Tetragonal TaW3Si8 from first principles

The starting structure is that of WSi2 (I4/mmm), with 1/4 of the W replaced by Ta in one ordered arrangement.

We optimised the atoms and lattice with plane-wave PBE in our DFT code, keeping the symmetry. For comparison we relaxed it with the machine-learned potential MACE-MPA-0.

Computing times, on virtual CPUs of a shared Intel Xeon (Granite Rapids) server
Method | k-points | One run
PBE (our DFT code) | 7×7×7 | 78 s on 1 CPU
r2SCAN (VASP) | 7×7×7 | not given
MACE-MPA-0 | n/a | under 1 s on 1 CPU
One run is the wall time to compute the 12-atom cell from scratch, at fixed geometry with those k-points, plus any analysis of its bands, orbitals and charges, which differs between methods.

The density of states is a broadened average over interpolated bands, and can be 20% or more from the value at the Fermi level itself.

The crystal is tetragonal (I4/mmm). Its primitive cell in extended XYZ format, in Å:
12
Lattice="0 -0.0006 -4.5827 0 -4.5827 0.0006 -7.9537 2.2911 -2.2916" pbc="T T T"
Si -5.288 -2.292 -2.291
Si -2.663 -2.292 -2.291
Si -1.332 -2.292 -4.582
Si -6.622 0 -2.291
Si -5.291 -0.001 -4.583
Si -2.666 -0.001 -4.583
Si -1.332 0 -2.291
Si -6.622 -2.292 -4.582
Ta 0 -2.292 -2.291
W 0 0 0
W -3.977 -2.292 -4.582
W -3.977 0 -2.291

Property | PBE | MACE-MPA-0
Formation energy (eV/atom) | −0.354 | −0.373
Volume per atom (Å³) | 13.92 | 13.67
Bulk modulus (GPa) | 208 | 288
Density of states within 0.4 eV of E_F (states/eV per atom) | 0.23 | n/a
Shear modulus (GPa) | 163 | 185
Debye temperature from elasticity (K) | 565 | 603
Highest phonon at Γ (cm⁻¹) | 421 | 409

It has no band gap in PBE, and the states at the Fermi level are mainly W d and Ta d.

At 0 K, PBE finds no imaginary vibration at the zone centre.